Computed properties of Zr2CuGa3 (R-3m)

This crystal was modelled from Zr2AuAl3 (R-3m) by replacing Al by Ga, then replacing Au by Cu.

VASP relaxed the cell in r2SCAN, with PBE PAW potentials (Cu, Ga_d, Zr_sv), a 500 eV cutoff, Gaussian smearing of 0.1 eV. A copy was also relaxed with PBEsol (VASP) and the machine-learned potential PET-OMat-S.

Computing times, on virtual CPUs of a shared Intel Xeon server
Method | k-points | One run
r2SCAN (VASP) | 8×8×8 | 3.6 min on 4 CPUs
PBEsol (VASP) | 8×8×8 | 2.3 min on 1 CPU
mBEEF (VASP) | 8×8×8 | 7.6 min on 2 CPUs
PET-OMat-S | n/a | under 1 s on 1 CPU
One run is the wall time to compute the 6-atom cell from scratch, at fixed geometry with those k-points, plus any analysis of its bands, orbitals and charges, which differs between methods.

The density of states is a broadened average over interpolated bands, and can be 20% or more from the value at the Fermi level itself.

The crystal is trigonal (R-3m). Its primitive cell in JSON:
{"lattice_angstrom": [[-2.5007, -3.6302, 2.6197], [-5.1274, 0.0698, 0.0], [-2.5007, -3.6302, -2.6197]], "species": ["Ga", "Ga", "Ga", "Zr", "Zr", "Cu"], "fractional": [[0.0, 0.0, 0.5], [0.5, 0.0, 0.0], [0.0, 0.5, 0.0], [0.375, 0.375, 0.375], [0.625, 0.625, 0.625], [0.0, 0.0, 0.0]]}

Method | Formation energy (eV/atom) | Volume per atom (Å³) | Bulk modulus (GPa) | Density of states at E_F (states/eV per atom)
r2SCAN | −0.554 | 16.41 | n/a | 0.50
PBEsol | −0.552 | 16.08 | n/a | 0.55
PET-OMat-S | −0.499 | 16.77 | 116 | n/a

It has no band gap in r2SCAN, and the states at the Fermi level are mainly Zr d.

At 0 K, PET-OMat-S finds no imaginary vibration in a supercell of 48 atoms.